Relaxed structures: In2GaAl3N6

Biaxial strain was applied to In2GaAl3N6 in the (001) plane. Positive strain is tensile. Indices refer to the conventional cell of the ordered crystal (Cm). The atoms and the rest of the lattice relaxed, so that the only stress is the imposed one.

In2GaAl3N6 (Cm), relaxed in PBEsol (VASP):
{"group": "Cm", "cell": {"a": 12.024, "b": 3.246, "c": 7.715, "beta": 104.91}, "sites": [["Al", "2a", 0.0612, 0, 0.6063], ["Al", "2a", 0.116, 0, 0.2261], ["Al", "2a", 0.2714, 0.5, 0.5568], ["Ga", "2a", 0.2174, 0.5, 0.9392], ["In", "2a", 0.389, 0, 0.2849], ["In", "2a", 0.4468, 0, 0.8811], ["N", "2a", 0.0318, 0.5, 0.1642], ["N", "2a", 0.0796, 0.5, 0.7413], ["N", "2a", 0.1821, 0, 0.48], ["N", "2a", 0.2261, 0, 0.0865], ["N", "2a", 0.3328, 0.5, 0.8072], ["N", "2a", 0.4057, 0.5, 0.4665]]}

In2GaAl3N6 (Cm), -1.5% biaxial strain in the (001) plane, relaxed in PBEsol (VASP):
{"group": "Cm", "cell": {"a": 11.844, "b": 3.198, "c": 7.801, "beta": 104.63}, "sites": [["Al", "2a", 0.061, 0, 0.6067], ["Al", "2a", 0.1163, 0, 0.2268], ["Al", "2a", 0.2713, 0.5, 0.5575], ["Ga", "2a", 0.2179, 0.5, 0.939], ["In", "2a", 0.3888, 0, 0.2855], ["In", "2a", 0.448, 0, 0.8836], ["N", "2a", 0.0308, 0.5, 0.1627], ["N", "2a", 0.0802, 0.5, 0.7423], ["N", "2a", 0.181, 0, 0.4779], ["N", "2a", 0.2266, 0, 0.0866], ["N", "2a", 0.3322, 0.5, 0.8046], ["N", "2a", 0.4058, 0.5, 0.4668]]}

In2GaAl3N6 (Cm), -0.75% biaxial strain in the (001) plane, relaxed in PBEsol (VASP):
{"group": "Cm", "cell": {"a": 11.934, "b": 3.222, "c": 7.758, "beta": 104.77}, "sites": [["Al", "2a", 0.0611, 0, 0.6065], ["Al", "2a", 0.1162, 0, 0.2264], ["Al", "2a", 0.2714, 0.5, 0.5571], ["Ga", "2a", 0.2177, 0.5, 0.9391], ["In", "2a", 0.3889, 0, 0.2852], ["In", "2a", 0.4474, 0, 0.8823], ["N", "2a", 0.0313, 0.5, 0.1634], ["N", "2a", 0.0799, 0.5, 0.7418], ["N", "2a", 0.1816, 0, 0.4789], ["N", "2a", 0.2263, 0, 0.0866], ["N", "2a", 0.3325, 0.5, 0.8059], ["N", "2a", 0.4058, 0.5, 0.4667]]}

In2GaAl3N6 (Cm), +0.75% biaxial strain in the (001) plane, relaxed in PBEsol (VASP):
{"group": "Cm", "cell": {"a": 12.115, "b": 3.271, "c": 7.672, "beta": 105.06}, "sites": [["Al", "2a", 0.0613, 0, 0.6061], ["Al", "2a", 0.1159, 0, 0.2258], ["Al", "2a", 0.2715, 0.5, 0.5565], ["Ga", "2a", 0.2172, 0.5, 0.9392], ["In", "2a", 0.3891, 0, 0.2846], ["In", "2a", 0.4463, 0, 0.8799], ["N", "2a", 0.0322, 0.5, 0.1649], ["N", "2a", 0.0792, 0.5, 0.7407], ["N", "2a", 0.1827, 0, 0.481], ["N", "2a", 0.2258, 0, 0.0864], ["N", "2a", 0.3331, 0.5, 0.8085], ["N", "2a", 0.4057, 0.5, 0.4663]]}

In2GaAl3N6 (Cm), +1.5% biaxial strain in the (001) plane, relaxed in PBEsol (VASP):
{"group": "Cm", "cell": {"a": 12.205, "b": 3.295, "c": 7.629, "beta": 105.21}, "sites": [["Al", "2a", 0.0613, 0, 0.606], ["Al", "2a", 0.1158, 0, 0.2255], ["Al", "2a", 0.2715, 0.5, 0.5562], ["Ga", "2a", 0.2171, 0.5, 0.9392], ["In", "2a", 0.3892, 0, 0.2843], ["In", "2a", 0.4458, 0, 0.8788], ["N", "2a", 0.0327, 0.5, 0.1657], ["N", "2a", 0.0788, 0.5, 0.7401], ["N", "2a", 0.1832, 0, 0.4821], ["N", "2a", 0.2255, 0, 0.0862], ["N", "2a", 0.3335, 0.5, 0.8098], ["N", "2a", 0.4056, 0.5, 0.4661]]}

In2GaAl3N6 (Cm), +1.5% biaxial strain in the (001) plane, other dimensions held, relaxed in PBEsol (VASP):
{"group": "Cm", "cell": {"a": 12.205, "b": 3.295, "c": 7.723, "beta": 105.12}, "sites": [["Al", "2a", 0.0612, 0, 0.6063], ["Al", "2a", 0.116, 0, 0.2258], ["Al", "2a", 0.2717, 0.5, 0.5565], ["Ga", "2a", 0.2172, 0.5, 0.9388], ["In", "2a", 0.3893, 0, 0.2847], ["In", "2a", 0.4461, 0, 0.8801], ["N", "2a", 0.0323, 0.5, 0.165], ["N", "2a", 0.0789, 0.5, 0.7409], ["N", "2a", 0.1826, 0, 0.4812], ["N", "2a", 0.2258, 0, 0.0864], ["N", "2a", 0.3332, 0.5, 0.8084], ["N", "2a", 0.4057, 0.5, 0.4658]]}
